Relaxed structures: KAgSe

In KAgSe, every K atom was replaced by Na or Rb. Each began in the structure of KAgSe, and the atoms and the lattice relaxed within its symmetry.

KAgSe (P63/mmc), relaxed in HSE06 (VASP):
{"group": "P6_3/mmc", "cell": {"a": 4.548, "c": 9.379}, "sites": [["Ag", "2c", "1/3", "2/3", 0.25], ["K", "2a", 0, 0, 0], ["Se", "2d", "1/3", "2/3", 0.75]]}

KAgSe (P63/mmc), relaxed in PBEsol (VASP):
{"group": "P6_3/mmc", "cell": {"a": 4.472, "c": 9.247}, "sites": [["Ag", "2c", "1/3", "2/3", 0.25], ["K", "2a", 0, 0, 0], ["Se", "2d", "1/3", "2/3", 0.75]]}

KAgSe (P63/mmc), relaxed in r2SCAN (VASP):
{"group": "P6_3/mmc", "cell": {"a": 4.537, "c": 9.183}, "sites": [["Ag", "2c", "1/3", "2/3", 0.25], ["K", "2a", 0, 0, 0], ["Se", "2d", "1/3", "2/3", 0.75]]}

NaAgSe (P63/mmc), relaxed in PBEsol (VASP):
{"group": "P6_3/mmc", "cell": {"a": 4.449, "c": 7.657}, "sites": [["Ag", "2c", "1/3", "2/3", 0.25], ["Na", "2a", 0, 0, 0], ["Se", "2d", "1/3", "2/3", 0.75]]}

NaAgSe (P63/mmc), relaxed in r2SCAN (VASP):
{"group": "P6_3/mmc", "cell": {"a": 4.502, "c": 7.56}, "sites": [["Ag", "2c", "1/3", "2/3", 0.25], ["Na", "2a", 0, 0, 0], ["Se", "2d", "1/3", "2/3", 0.75]]}

RbAgSe (P63/mmc), relaxed in PBEsol (VASP):
{"group": "P6_3/mmc", "cell": {"a": 4.493, "c": 9.879}, "sites": [["Ag", "2c", "1/3", "2/3", 0.25], ["Rb", "2a", 0, 0, 0], ["Se", "2d", "1/3", "2/3", 0.75]]}

RbAgSe (P63/mmc), relaxed in r2SCAN (VASP):
{"group": "P6_3/mmc", "cell": {"a": 4.562, "c": 9.89}, "sites": [["Ag", "2c", "1/3", "2/3", 0.25], ["Rb", "2a", 0, 0, 0], ["Se", "2d", "1/3", "2/3", 0.75]]}

RbAgSe (P63/mmc), held on the lattice of KAgSe, relaxed in HSE06 (VASP):
{"group": "P6_3/mmc", "cell": {"a": 4.548, "c": 9.379}, "sites": [["Ag", "2c", "1/3", "2/3", 0.25], ["Rb", "2a", 0, 0, 0], ["Se", "2d", "1/3", "2/3", 0.75]]}

RbAgSe (P63/mmc), held on the lattice of KAgSe, relaxed in PBEsol (VASP):
{"group": "P6_3/mmc", "cell": {"a": 4.472, "c": 9.247}, "sites": [["Ag", "2c", "1/3", "2/3", 0.25], ["Rb", "2a", 0, 0, 0], ["Se", "2d", "1/3", "2/3", 0.75]]}

RbAgSe (P63/mmc), held on the lattice of KAgSe, relaxed in r2SCAN (VASP):
{"group": "P6_3/mmc", "cell": {"a": 4.537, "c": 9.184}, "sites": [["Ag", "2c", "1/3", "2/3", 0.25], ["Rb", "2a", 0, 0, 0], ["Se", "2d", "1/3", "2/3", 0.75]]}
